Crystal record: Al4TeSe2S (P3)

This crystal was built from In4TeSe2S (P3m1; itself made from InSe by substitution) by replacing In by Al, then rearranging the S and Te atoms into a pattern of space group P3.

Method
VASP relaxed the cell in PBE+D3(BJ), with PBE PAW potentials (Al, S, Se, Te), a 370 eV cutoff, Gaussian smearing of 0.02 eV. That geometry also served for the hybrid PBE0@PBE (GPAW).

Computing times, on virtual CPUs of a shared server
Method | k-points | One run
PBE+D3(BJ) (VASP) | 4×4×2 | not given
r2SCAN+rVV10 (VASP) | 4×4×2 | not given
PBE0@PBE (GPAW) | 2×2×1 | 90 s on 4 CPUs
One run is the wall time to compute the 24-atom cell from scratch, at fixed geometry with those k-points, plus any analysis of its bands, orbitals and charges, which differs between methods.

Spin-orbit coupling is left out of the properties listed below, though the crystal holds Te. The formation energy's elemental references include the S8 molecule.

Structure
Trigonal, P3 (No. 143), with a = 6.516 Å, c = 16.450 Å
S 1b (1/3, 2/3, 0.4024), 1c (2/3, 1/3, 0.3949), 1b (1/3, 2/3, 0.1054)
Te 1a (0, 0, 0.4030), 1c (2/3, 1/3, 0.0885), 1a (0, 0, 0.1059)
Se 3d (0.0015, 0.3334, 0.8959), 3d (0.3348, 0.0008, 0.5993)
Al 1b (1/3, 2/3, 0.6695), 1c (2/3, 1/3, 0.6705), 1a (0, 0, 0.6691), 3d (0.0222, 0.3737, 0.1771), 3d (0.0067, 0.3731, 0.3325), 1b (1/3, 2/3, 0.8250), 1c (2/3, 1/3, 0.8262), 1a (0, 0, 0.8249)

Properties
Band gap (eV): PBE+D3(BJ) gives 1.14, PBE0@PBE gives 2.44
Formation energy (eV/atom): PBE+D3(BJ) gives −0.615
Volume per atom (Å³): PBE+D3(BJ) gives 25.20

In PBE+D3(BJ) the gap is indirect.

Stability
At 0 K, the machine-learned potential MACE-MPA-0+D3(BJ) finds no imaginary vibration at the zone centre.